Hf3ZrO8 (Pm)

This crystal was modelled from HfO2 (Pnma) by replacing 25% of the Hf by Zr in an ordered pattern.

Our DFT code relaxed the cell in r2SCAN, with our DFT code's soft PAW datasets, plane waves to 500 eV, Gaussian smearing of 0.02 eV. That geometry also served for the hybrid HSE06 (VASP) and AM05 (VASP). A copy was also relaxed with PBEsol (our DFT code).

Computing times, on virtual CPUs of a shared AMD EPYC server
Method | k-points | One run
r2SCAN (our DFT code) | 5×8×4 | 1.9 min on 1 CPU
PBEsol (our DFT code) | 5×8×4 | 68 s on 1 CPU
AM05 (VASP) | 5×8×4 | not given
r2SCAN+D3(BJ) (our DFT code) | 5×8×4 | 54 s on 1 CPU
HSE06 (VASP) | 3×4×2 | not given
HSE06+BSE (VASP) | 5×8×4 | not given
One run is the wall time to compute the 12-atom cell from scratch, at fixed geometry with those k-points, plus any analysis of its bands, orbitals and charges, which differs between methods. The time of a method with +BSE in its name includes its semilocal bands and screening, but not the run whose gap it borrows.

A static permittivity above about 25 can be sensitive to the pseudopotential for Hf. Programs then differ by 10 to 40%, and two that agree can share an error.

Monoclinic, Pm (No. 6), with a = 5.550 Å, b = 3.325 Å, c = 6.476 Å, β = 90.1°
O 1b (0.862, 1/2, 0.074), 1a (0.140, 0, 0.924), 1a (0.638, 0, 0.578), 1b (0.358, 1/2, 0.424), 1b (0.979, 1/2, 0.660), 1a (0.023, 0, 0.340), 1a (0.523, 0, 0.160), 1b (0.478, 1/2, 0.842)
Zr 1b (0.747, 1/2, 0.390)
Hf 1a (0.251, 0, 0.609), 1a (0.752, 0, 0.891), 1b (0.248, 1/2, 0.108)

Property | r2SCAN | HSE06 | PBEsol | AM05
Band gap (eV) | 3.81 | 4.78 | 3.15 | 3.18
Formation energy (eV/atom) | −3.679 | n/a | −3.470 | n/a
Volume per atom (Å³) | 9.96 | n/a | 9.83 | n/a
Mean static permittivity | 26.7 | n/a | 26.1 | n/a
Bulk modulus (GPa) | n/a | n/a | 253 | n/a
Harmonic-mean electron mass (m_e) | 0.990 | n/a | 0.885 | 0.962
Harmonic-mean hole mass (m_e) | 1.12 | n/a | 1.05 | 1.09
Mean electronic permittivity | 5.43 | n/a | 5.91 | n/a

In r2SCAN the gap is direct; the valence edge is mainly O p; the conduction edge is mainly Hf d and Zr d. Excitons were added by the Bethe-Salpeter equation (HSE06+BSE, in VASP), on PBEsol bands moved rigidly to the gap of HSE06. The equation's k-mesh and limited bands can put its refractive index 5% off, or 10% near the absorption edge. HSE06's gap is often 1 to 3 eV too narrow in a wide-gap crystal, and about 1 eV in a thin film, which puts the excitons too low by as much, and an index up to 15% too high. In HSE06+BSE, the mean refractive index at 589 nm is 2.38.

At 0 K, r2SCAN finds no imaginary vibration at the zone centre.